Relaxed structures: Ru2Rh

One point defect at a time was put into Ru2Rh: Ru vacancy (next to 12 Ru); Ru-on-Rh antisite; C interstitial. The perfect cell has 54 atoms. Its lattice was held, and the atoms relaxed.

Ru2Rh (P-3m1), relaxed in r2SCAN:
{"group": "P-3m1", "cell": {"a": 2.702, "c": 12.879}, "sites": [["Rh", "2d", "1/3", "2/3", 0.9132], ["Ru", "2d", "1/3", "2/3", 0.2529], ["Ru", "2d", "1/3", "2/3", 0.583]]}

A neutral Ru vacancy (next to 12 Ru) in Ru2Rh (P-3m1), 54-atom cell, relaxed in r2SCAN:
{"group": "R3m", "cell": {"a": 8.107, "c": 38.637}, "sites": [["Rh", "3a", 0, 0, 0.0823], ["Rh", "3a", 0, 0, 0.4153], ["Rh", "3a", 0, 0, 0.7483], ["Rh", "9b", 0.1105, 0.5553, 0.1398], ["Rh", "9b", 0.1106, 0.5553, 0.8072], ["Rh", "9b", 0.1111, 0.5555, 0.4732], ["Rh", "18c", 0.0003, 0.3343, 0.4153], ["Ru", "3a", 0, 0, 0.1957], ["Ru", "3a", 0, 0, 0.3055], ["Ru", "3a", 0, 0, 0.5292], ["Ru", "3a", 0, 0, 0.8622], ["Ru", "3a", 0, 0, 0.9721], ["Ru", "9b", 0.1077, 0.2154, 0.6927], ["Ru", "9b", 0.1091, 0.2182, 0.5836], ["Ru", "9b", 0.11, 0.555, 0.917], ["Ru", "9b", 0.1105, 0.2211, 0.027], ["Ru", "9b", 0.111, 0.2219, 0.9166], ["Ru", "9b", 0.111, 0.222, 0.3601], ["Ru", "18c", 0.0001, 0.335, 0.6389], ["Ru", "18c", 0.0002, 0.3322, 0.5289]]}

A neutral Ru vacancy (next to 12 Ru) in Ru2Rh (P-3m1), 54-atom cell, relaxed in PBEsol:
{"group": "R3m", "cell": {"a": 8.068, "c": 38.481}, "sites": [["Rh", "3a", 0, 0, 0.0824], ["Rh", "3a", 0, 0, 0.4154], ["Rh", "3a", 0, 0, 0.7484], ["Rh", "9b", 0.1106, 0.5553, 0.1397], ["Rh", "9b", 0.1106, 0.5553, 0.8071], ["Rh", "9b", 0.1111, 0.5555, 0.4731], ["Rh", "18c", 0.0003, 0.3342, 0.4154], ["Ru", "3a", 0, 0, 0.1956], ["Ru", "3a", 0, 0, 0.3055], ["Ru", "3a", 0, 0, 0.5291], ["Ru", "3a", 0, 0, 0.8621], ["Ru", "3a", 0, 0, 0.9721], ["Ru", "9b", 0.1079, 0.2158, 0.6928], ["Ru", "9b", 0.1092, 0.2185, 0.5836], ["Ru", "9b", 0.11, 0.555, 0.917], ["Ru", "9b", 0.1106, 0.2213, 0.027], ["Ru", "9b", 0.111, 0.222, 0.9167], ["Ru", "9b", 0.1111, 0.2221, 0.3601], ["Ru", "18c", 0, 0.3347, 0.6389], ["Ru", "18c", 0.0002, 0.3323, 0.5288]]}

A neutral Ru-on-Rh antisite in Ru2Rh (P-3m1), 54-atom cell, relaxed in r2SCAN:
{"group": "R3m", "cell": {"a": 8.107, "c": 38.637}, "sites": [["Rh", "3a", 0, 0, 0.2511], ["Rh", "3a", 0, 0, 0.9178], ["Rh", "9b", 0.222, 0.111, 0.8599], ["Rh", "9b", 0.2221, 0.4441, 0.8601], ["Rh", "9b", 0.2222, 0.4444, 0.1937], ["Rh", "18c", 0.0003, 0.3314, 0.5844], ["Ru", "3a", 0, 0, 0.0279], ["Ru", "3a", 0, 0, 0.138], ["Ru", "3a", 0, 0, 0.3613], ["Ru", "3a", 0, 0, 0.4712], ["Ru", "3a", 0, 0, 0.5849], ["Ru", "3a", 0, 0, 0.6945], ["Ru", "3a", 0, 0, 0.8047], ["Ru", "9b", 0.2218, 0.1109, 0.9732], ["Ru", "9b", 0.222, 0.111, 0.7498], ["Ru", "9b", 0.2221, 0.1111, 0.4166], ["Ru", "9b", 0.2222, 0.1111, 0.6394], ["Ru", "9b", 0.2222, 0.1111, 0.3064], ["Ru", "9b", 0.2222, 0.4444, 0.75], ["Ru", "18c", 0.0002, 0.3332, 0.6945], ["Ru", "18c", 0.0002, 0.3334, 0.1379]]}

A neutral Ru-on-Rh antisite in Ru2Rh (P-3m1), 54-atom cell, relaxed in PBEsol:
{"group": "R3m", "cell": {"a": 8.068, "c": 38.481}, "sites": [["Rh", "3a", 0, 0, 0.251], ["Rh", "3a", 0, 0, 0.9177], ["Rh", "9b", 0.222, 0.111, 0.86], ["Rh", "9b", 0.2221, 0.4442, 0.8602], ["Rh", "9b", 0.2222, 0.1111, 0.5271], ["Rh", "18c", 0.0003, 0.3316, 0.5844], ["Ru", "3a", 0, 0, 0.0279], ["Ru", "3a", 0, 0, 0.138], ["Ru", "3a", 0, 0, 0.3612], ["Ru", "3a", 0, 0, 0.4713], ["Ru", "3a", 0, 0, 0.5847], ["Ru", "3a", 0, 0, 0.6945], ["Ru", "3a", 0, 0, 0.8048], ["Ru", "9b", 0.2219, 0.111, 0.9731], ["Ru", "9b", 0.222, 0.111, 0.7499], ["Ru", "9b", 0.2222, 0.1111, 0.4166], ["Ru", "9b", 0.2222, 0.1111, 0.6394], ["Ru", "9b", 0.2222, 0.4444, 0.75], ["Ru", "9b", 0.2222, 0.1111, 0.3063], ["Ru", "18c", 0.0001, 0.3332, 0.6945], ["Ru", "18c", 0.0002, 0.3334, 0.138]]}

A neutral C interstitial in Ru2Rh (P-3m1), 54-atom cell, relaxed in r2SCAN:
{"group": "R-3m", "cell": {"a": 8.107, "c": 38.637}, "sites": [["C", "3b", 0, 0, 0.5], ["Rh", "18h", 0.101, 0.5505, 0.1367], ["Rh", "18h", 0.1093, 0.2185, 0.1374], ["Rh", "18h", 0.111, 0.2219, 0.8041], ["Ru", "18h", 0.1099, 0.2198, 0.2524], ["Ru", "18h", 0.1102, 0.5551, 0.3604], ["Ru", "18h", 0.1104, 0.5552, 0.2517], ["Ru", "18h", 0.1104, 0.5552, 0.5846], ["Ru", "18h", 0.1104, 0.2209, 0.0275], ["Ru", "18h", 0.1109, 0.5554, 0.0276]]}

A neutral C interstitial in Ru2Rh (P-3m1), 54-atom cell, relaxed in PBEsol:
{"group": "R-3m", "cell": {"a": 8.068, "c": 38.481}, "sites": [["C", "3b", 0, 0, 0.5], ["Rh", "18h", 0.101, 0.5505, 0.1368], ["Rh", "18h", 0.1094, 0.2188, 0.1375], ["Rh", "18h", 0.1109, 0.2219, 0.8041], ["Ru", "18h", 0.11, 0.22, 0.2523], ["Ru", "18h", 0.1103, 0.5551, 0.3605], ["Ru", "18h", 0.1104, 0.5552, 0.2516], ["Ru", "18h", 0.1105, 0.5552, 0.5845], ["Ru", "18h", 0.1105, 0.221, 0.0275], ["Ru", "18h", 0.111, 0.5555, 0.0276]]}
